Relaxed structures: Sr2HfRuO6

One point defect at a time was put into Sr2HfRuO6: O vacancy (6-fold site); Sr vacancy. The perfect cell has 30 atoms. Its lattice was held, and the atoms relaxed.

A neutral O vacancy (6-fold site) in Sr2HfRuO6 (I4/m), 30-atom cell, spin-polarized, relaxed in PBEsol (VASP):
29
Lattice="0 5.6149 0 5.6149 0 0 2.8075 2.8075 -12.0606" pbc="T T T"
Ru 2.807 2.807 -11.967
O 4.399 3.965 -11.991
O 7.265 4.399 -11.991
Hf 5.615 5.615 -12.047
O 3.965 6.83 -11.991
O 6.83 7.265 -11.991
Sr 5.615 2.807 -10.046
Sr 2.807 5.615 -10.046
O 5.615 5.615 -10.035
O 6.85 4.057 -8.129
O 4.057 4.38 -8.129
Ru 5.615 5.615 -8.093
O 7.173 6.85 -8.129
O 4.38 7.173 -8.129
Hf 2.807 2.807 -7.952
O 5.615 5.615 -6.093
O 2.807 2.807 -6.009
Sr 5.615 2.807 -6.016
Sr 2.807 5.615 -6.016
O 3.954 1.196 -4.035
O 1.196 1.661 -4.035
Ru 2.807 2.807 -4.003
O 4.419 3.954 -4.035
O 1.661 4.419 -4.035
Hf 5.615 5.615 -4.027
O 2.807 2.807 -2.026
Sr 5.615 2.807 -2.004
Sr 2.807 5.615 -2.004
O 5.615 5.615 -2

A neutral Sr vacancy in Sr2HfRuO6 (I4/m), 30-atom cell, spin-polarized, relaxed in PBEsol (VASP):
{"group": "I-4", "cell": {"a": 5.615, "c": 24.121}, "sites": [["Hf", "2a", 0, 0, 0], ["Hf", "4e", 0, 0, 0.3297], ["O", "4e", 0, 0, 0.0847], ["O", "4e", 0, 0, 0.2464], ["O", "4e", 0, 0, 0.4184], ["O", "8g", 0.2077, 0.2805, 0.5004], ["O", "8g", 0.2333, 0.2542, 0.1643], ["O", "8g", 0.242, 0.7548, 0.1641], ["Ru", "2b", 0, 0, 0.5], ["Ru", "4e", 0, 0, 0.1669], ["Sr", "2c", 0, 0.5, 0.25], ["Sr", "4f", 0, 0.5, 0.0855], ["Sr", "4f", 0, 0.5, 0.5887]]}
